Relaxed structures: ScGaN2

In ScGaN2, every Ga atom was replaced by B or In. Each began in the structure of ScGaN2, and the atoms and the lattice relaxed within its symmetry.

ScInN2 (P3m1), held on the lattice of ScGaN2, relaxed in PBEsol (VASP):
{"group": "P3m1", "cell": {"a": 3.359, "c": 5.235}, "sites": [["In", "1a", 0, 0, 0.9986], ["N", "1a", 0, 0, 0.3967], ["N", "1b", "1/3", "2/3", 0.8742], ["Sc", "1b", "1/3", "2/3", 0.4905]]}
